Relaxed structures: CdHg2ZnTe4

One point defect at a time was put into CdHg2ZnTe4: Cd-on-Zn antisite; Zn-on-Hg antisite (site 2 of 2). The perfect cell has 32 atoms. Its lattice was held, and the atoms relaxed.

A neutral Cd-on-Zn antisite in CdHg2ZnTe4 (I-4), 32-atom cell, relaxed in PBEsol:
{"group": "I-4", "cell": {"a": 9.033, "c": 25.566}, "sites": [["Cd", "2c", 0, 0.5, 0.25], ["Cd", "8g", 0.2463, 0.2531, 0.8762], ["Hg", "4e", 0, 0, 0.2498], ["Hg", "4f", 0, 0.5, 0.0033], ["Hg", "8g", 0.2452, 0.7461, 0.8764], ["Te", "8g", 0.0002, 0.2513, 0.314], ["Te", "8g", 0.0004, 0.765, 0.0608], ["Te", "8g", 0.0008, 0.2625, 0.8097], ["Te", "8g", 0.001, 0.7593, 0.5579], ["Zn", "2a", 0, 0, 0], ["Zn", "2b", 0, 0, 0.5], ["Zn", "2d", 0, 0.5, 0.75]]}

A neutral Zn-on-Hg antisite (site 2 of 2) in CdHg2ZnTe4 (I-4), 32-atom cell, relaxed in PBEsol:
{"group": "I-4", "cell": {"a": 9.033, "c": 25.566}, "sites": [["Cd", "8g", 0.2462, 0.7475, 0.874], ["Hg", "2a", 0, 0, 0], ["Hg", "2b", 0, 0, 0.5], ["Hg", "2c", 0, 0.5, 0.25], ["Hg", "8g", 0.2455, 0.2531, 0.8738], ["Te", "8g", 0.0001, 0.2598, 0.0618], ["Te", "8g", 0.0005, 0.7625, 0.3103], ["Te", "8g", 0.0006, 0.2644, 0.5592], ["Te", "8g", 0.0009, 0.7508, 0.8061], ["Zn", "2d", 0, 0.5, 0.75], ["Zn", "4e", 0, 0, 0.2502], ["Zn", "4f", 0, 0.5, 0.0023]]}
